Al4Nb3C6 (R-3m)

This crystal was derived from Al4Ta3C6 (R-3m; itself made from Al4Hf3C6 by substitution) by replacing Ta by Nb.

How was it computed?
The geometry is from PBE (VASP, 520 eV cutoff) under symmetry constraints. Values from the machine-learned potential PET-OMat-S follow a separate relaxation.

Computing times, on virtual CPUs of a shared server
Method | k-points | One run
PBE (VASP) | 11×11×11 | 3.3 min on 8 CPUs
TPSS (VASP) | 11×11×11 | 9.1 min on 8 CPUs
PET-OMat-S | n/a | under 1 s on 1 CPU
One run is the wall time to compute the 13-atom cell from scratch, at fixed geometry with those k-points, plus any analysis of its bands, orbitals and charges, which differs between methods.

The density of states is a broadened average over interpolated bands, and can be 20% or more from the value at the Fermi level itself. The formation energy's elemental references include diamond-cubic C.

Where are the atoms?
The crystal is trigonal (R-3m). Its primitive cell in extended XYZ format, in Å:
13
Lattice="1.6333 2.8289 0 -1.6333 2.8289 0 0 -1.886 15.9896" pbc="T T T"
C 0 0 14.713
C 0 0 9.275
C 0 0 3.862
C 0 3.772 1.277
C 0 3.772 12.127
C 0 3.772 6.715
Al 0 0 11.208
Al 0 3.772 8.935
Al 0 3.772 4.782
Al 0 0 7.055
Nb 0 1.886 13.512
Nb 0 1.886 2.477
Nb 0 0 0

What is known of its stability?
At 0 K, PET-OMat-S finds no imaginary vibration in a supercell of 52 atoms.

What does the calculation predict?
Method | Formation energy (eV/atom) | Volume per atom (Å³) | Bulk modulus (GPa) | Density of states within 0.4 eV of E_F (states/eV per atom)
PBE | −0.317 | 11.37 | n/a | 0.27
PET-OMat-S | −0.270 | 11.46 | 208 | n/a

It has no band gap in PBE, and the states at the Fermi level are mainly Nb d and C p.